Crystal record: In3AlGa2N5As (Cm)

This crystal was modelled from In3Ga3N5As (Cm; itself made from InN by substitution) by replacing 33.3% of the Ga by Al in an ordered pattern.

Structure relaxed by r2SCAN in the program VASP. Relaxed separately: PBEsol (VASP) and the machine-learned potential PET-OMat-S.

Computing times, on virtual CPUs of a shared Intel Xeon server
Method | k-points | One run
r2SCAN (VASP) | 10×10×4 | 4.3 min on 8 CPUs
PBEsol (VASP) | 10×10×4 | 2.7 min on 6 CPUs
mBEEF (VASP) | 10×10×4 | 4.7 min on 8 CPUs
HSE06 (VASP) | 10×10×4 | 3.3 h on 16 CPUs
PET-OMat-S | n/a | under 1 s on 1 CPU
One run is the wall time to compute the 12-atom cell from scratch, at fixed geometry with those k-points, plus any analysis of its bands, orbitals and charges, which differs between methods. HSE06 (VASP) takes its exact exchange from every second k-point along each axis.

The density of states is a broadened average over interpolated bands, and can be 20% or more from the value at the Fermi level itself. The k-mesh alone can make changes of about 3% in the density of states, so its trend here is hardly resolved.

The crystal is monoclinic (Cm). Its primitive cell in POSCAR format:
In3AlGa2N5As
1.0
0 -3.4248 0
-6.5563 1.7124 0.0949
2.2825 0 -8.0173
N Al Ga As In
5 1 2 1 3
Direct
0.2738 0.5475 0.3945
0.9625 0.9249 0.3612
0.9345 0.8689 0.7194
0.6486 0.2973 0.6774
0.3215 0.6431 0.0203
0.3803 0.7606 0.2796
0.0513 0.1027 0.6178
0.7411 0.4821 0.9279
0.6106 0.2211 0.0667
0.1028 0.2056 0.2773
0.7802 0.5603 0.5472
0.4329 0.8659 0.8708

Method | Formation energy (eV/atom) | Volume per atom (Å³) | Bulk modulus (GPa) | Density of states within 0.4 eV of E_F (states/eV per atom)
r2SCAN | −0.241 | 14.94 | n/a | 0.07
PBEsol | −0.165 | 14.83 | n/a | 0.09
PET-OMat-S | −0.111 | 15.32 | 110 | n/a

It has no band gap in r2SCAN. It has none in HSE06 either.

At 0 K, PET-OMat-S finds no imaginary vibration in a supercell of 24 atoms. Its r2SCAN energy of mixing from In3Ga3N5As and In3Al3N5As in the Cm structure is −5 meV/atom.